Relaxed structures: TaSiC2

Biaxial strain was applied to TaSiC2 in the (0001) plane. Positive strain is tensile. Indices refer to the conventional cell of the ordered crystal (P63mc). The atoms and the rest of the lattice relaxed, so that the only stress is the imposed one.

TaSiC2 (P63mc), +1.2% biaxial strain in the (0001) plane, relaxed in PBEsol (GPAW):
{"group": "P6_3mc", "cell": {"a": 3.244, "c": 10.879}, "sites": [["C", "2a", 0, 0, 0.0133], ["C", "2b", "1/3", "2/3", 0.7382], ["Si", "2b", "1/3", "2/3", 0.5586], ["Ta", "2a", 0, 0, 0.314]]}

TaSiC2 (P63mc), +2.4% biaxial strain in the (0001) plane, relaxed in PBEsol (GPAW):
{"group": "P6_3mc", "cell": {"a": 3.282, "c": 10.777}, "sites": [["C", "2a", 0, 0, 0.0137], ["C", "2b", "1/3", "2/3", 0.7393], ["Si", "2b", "1/3", "2/3", 0.5583], ["Ta", "2a", 0, 0, 0.3127]]}

TaSiC2 (P63mc), +3.6% biaxial strain in the (0001) plane, relaxed in PBEsol (GPAW):
{"group": "P6_3mc", "cell": {"a": 3.321, "c": 10.667}, "sites": [["C", "2a", 0, 0, 0.0141], ["C", "2b", "1/3", "2/3", 0.7405], ["Si", "2b", "1/3", "2/3", 0.5581], ["Ta", "2a", 0, 0, 0.3113]]}

TaSiC2 (P63mc), +3.6% biaxial strain in the (0001) plane, other dimensions held, relaxed in PBEsol (GPAW):
{"group": "P6_3mc", "cell": {"a": 3.321, "c": 10.976}, "sites": [["C", "2a", 0, 0, 0.0123], ["C", "2b", "1/3", "2/3", 0.74], ["Si", "2b", "1/3", "2/3", 0.5591], ["Ta", "2a", 0, 0, 0.3126]]}
